Relaxed structures: Sn2GeSiO8

In Sn2GeSiO8, a fraction x of the Sn atoms was replaced by Hf. Every composition used one cell of 12 atoms with 2 of these sites, and the atoms and the lattice relaxed.

HfSnGeSiO8 (P-1), relaxed in PBE (Quantum ESPRESSO):
{"group": "P-1", "cell": {"a": 4.623, "b": 5.507, "c": 5.511, "alpha": 66.62, "beta": 89.11, "gamma": 89.24}, "sites": [["Ge", "1g", 0, 0.5, 0.5], ["Hf", "1f", 0.5, 0, 0.5], ["O", "2i", 0.1778, 0.8558, 0.3242], ["O", "2i", 0.1811, 0.3292, 0.8537], ["O", "2i", 0.2764, 0.8601, 0.8542], ["O", "2i", 0.2964, 0.3583, 0.3622], ["Si", "1a", 0, 0, 0], ["Sn", "1e", 0.5, 0.5, 0]]}
